Relaxed structures: Bi2Se2Te

The amount of As in Bi2Se2Te was varied, by putting it in place of one Se atom in cells of 35, 20 and 10 atoms. In each cell the atoms and the lattice relaxed.

As substituting for Se in Bi2Se2Te (R-3m), 7.14% As, spin-polarized, relaxed in PBE+D3(BJ) (Quantum ESPRESSO):
{"group": "R3", "cell": {"a": 11.153, "c": 28.849}, "sites": [["As", "3a", 0, 0, 0.9159], ["Bi", "3a", 0, 0, 0.1213], ["Bi", "3a", 0, 0, 0.3091], ["Bi", "9b", 0.0462, 0.8151, 0.9712], ["Bi", "9b", 0.0488, 0.8089, 0.7876], ["Bi", "9b", 0.1419, 0.4298, 0.1202], ["Bi", "9b", 0.1423, 0.4279, 0.309], ["Se", "3a", 0, 0, 0.5072], ["Se", "9b", 0.0481, 0.811, 0.5887], ["Se", "9b", 0.0482, 0.8102, 0.174], ["Se", "9b", 0.1432, 0.4295, 0.9219], ["Se", "9b", 0.1455, 0.4318, 0.5079], ["Te", "3a", 0, 0, 0.7149], ["Te", "9b", 0.0461, 0.8083, 0.382], ["Te", "9b", 0.1432, 0.4291, 0.7147]]}

As substituting for Se in Bi2Se2Te (R-3m), 12.5% As, relaxed in PBE+D3(BJ) (Quantum ESPRESSO):
{"group": "R3m", "cell": {"a": 8.398, "c": 28.832}, "sites": [["As", "3a", 0, 0, 0.7985], ["Bi", "3a", 0, 0, 0.4034], ["Bi", "3a", 0, 0, 0.5895], ["Bi", "9b", 0.0013, 0.5007, 0.5947], ["Bi", "9b", 0.0071, 0.5035, 0.4094], ["Se", "3a", 0, 0, 0.2072], ["Se", "9b", 0.1678, 0.3356, 0.1262], ["Se", "9b", 0.169, 0.3381, 0.5384], ["Te", "3a", 0, 0, 0.9989], ["Te", "9b", 0.1687, 0.3373, 0.3321]]}

As substituting for Se in Bi2Se2Te (R-3m), 25% As, relaxed in PBE+D3(BJ) (Quantum ESPRESSO) (doubtful):
10
Lattice="-2.0934 3.6258 0 2.0934 3.6258 0 -2.0934 1.2086 -19.1739" pbc="T T T"
Bi -2.093 3.626 -16.899
As -2.093 6.043 -15.441
Se 0 4.834 -13.318
Bi -2.093 3.626 -11.731
Te -2.093 6.043 -9.635
Bi 0 4.834 -7.477
Se -2.093 3.626 -5.932
Se 0 2.417 -3.701
Bi 0 4.834 -2.094
Te -2.093 3.626 -0.054
